Relaxed structures: La2Ni2In

One point defect at a time was put into La2Ni2In: Ni vacancy; In vacancy; Ni-on-In antisite. The perfect cell has 30 atoms. Its lattice was held, and the atoms relaxed.

La2Ni2In (P4/mbm), relaxed in PBEsol:
{"group": "P4/mbm", "cell": {"a": 7.508, "c": 3.825}, "sites": [["In", "2a", 0, 0, 0], ["La", "4h", 0.175, 0.675, 0.5], ["Ni", "4g", 0.1208, 0.3792, 0]]}

A neutral Ni vacancy in La2Ni2In (P4/mbm), 30-atom cell, relaxed in PBEsol:
{"group": "Amm2", "cell": {"a": 11.474, "b": 10.618, "c": 10.618}, "sites": [["In", "4d", 0, 0.2426, 0.7557], ["In", "8f", 0.3327, 0.2496, 0.2507], ["La", "2b", 0.5, 0, 0.3236], ["La", "2b", 0.5, 0, 0.6739], ["La", "4c", 0.1676, 0, 0.6738], ["La", "4c", 0.1681, 0, 0.3272], ["La", "4e", 0.5, 0.1752, 0.9998], ["La", "8f", 0.1677, 0.1746, 0.0009], ["Ni", "2a", 0, 0, 0.8673], ["Ni", "4c", 0.3303, 0, 0.1225], ["Ni", "4c", 0.3334, 0, 0.8805], ["Ni", "4d", 0, 0.1228, 0.4965], ["Ni", "8f", 0.3318, 0.1215, 0.4989]]}

A neutral Ni vacancy in La2Ni2In (P4/mbm), 30-atom cell, relaxed in r2SCAN:
{"group": "Amm2", "cell": {"a": 11.627, "b": 10.784, "c": 10.784}, "sites": [["In", "4d", 0, 0.2424, 0.7571], ["In", "8f", 0.3329, 0.2495, 0.2507], ["La", "2b", 0.5, 0, 0.3215], ["La", "2b", 0.5, 0, 0.6759], ["La", "4c", 0.1674, 0, 0.6756], ["La", "4c", 0.1693, 0, 0.3261], ["La", "4e", 0.5, 0.1772, 0.9997], ["La", "8f", 0.1681, 0.177, 0.0009], ["Ni", "2a", 0, 0, 0.865], ["Ni", "4c", 0.3297, 0, 0.1198], ["Ni", "4c", 0.3333, 0, 0.8843], ["Ni", "4d", 0, 0.1196, 0.4943], ["Ni", "8f", 0.3321, 0.1187, 0.4991]]}

A neutral In vacancy in La2Ni2In (P4/mbm), 30-atom cell, relaxed in PBEsol:
{"group": "P4/m", "cell": {"a": 7.508, "c": 11.474}, "sites": [["In", "1a", 0, 0, 0], ["In", "2g", 0, 0, 0.3256], ["In", "2h", 0.5, 0.5, 0.3464], ["La", "4k", 0.1674, 0.6789, 0.5], ["La", "8l", 0.1861, 0.6756, 0.1666], ["Ni", "4j", 0.0825, 0.3624, 0], ["Ni", "8l", 0.1175, 0.3779, 0.3292]]}

A neutral In vacancy in La2Ni2In (P4/mbm), 30-atom cell, relaxed in r2SCAN:
{"group": "P4/m", "cell": {"a": 7.626, "c": 11.627}, "sites": [["In", "1a", 0, 0, 0], ["In", "2g", 0, 0, 0.3284], ["In", "2h", 0.5, 0.5, 0.3435], ["La", "4k", 0.1703, 0.6791, 0.5], ["La", "8l", 0.1867, 0.68, 0.1678], ["Ni", "4j", 0.0729, 0.3623, 0], ["Ni", "8l", 0.1141, 0.3803, 0.3292]]}

A neutral Ni-on-In antisite in La2Ni2In (P4/mbm), 30-atom cell, relaxed in PBEsol:
{"group": "P4/m", "cell": {"a": 7.508, "c": 11.474}, "sites": [["In", "1a", 0, 0, 0], ["In", "2g", 0, 0, 0.3189], ["In", "2h", 0.5, 0.5, 0.349], ["La", "4k", 0.1671, 0.6817, 0.5], ["La", "8l", 0.1922, 0.668, 0.1618], ["Ni", "1c", 0.5, 0.5, 0], ["Ni", "4j", 0.1089, 0.3739, 0], ["Ni", "8l", 0.1182, 0.3808, 0.3299]]}

A neutral Ni-on-In antisite in La2Ni2In (P4/mbm), 30-atom cell, relaxed in r2SCAN:
{"group": "P4/m", "cell": {"a": 7.626, "c": 11.627}, "sites": [["In", "1a", 0, 0, 0], ["In", "2g", 0, 0, 0.3201], ["In", "2h", 0.5, 0.5, 0.3479], ["La", "4k", 0.1694, 0.6826, 0.5], ["La", "8l", 0.1938, 0.671, 0.1617], ["Ni", "1c", 0.5, 0.5, 0], ["Ni", "4j", 0.1037, 0.3757, 0], ["Ni", "8l", 0.1145, 0.3847, 0.3298]]}
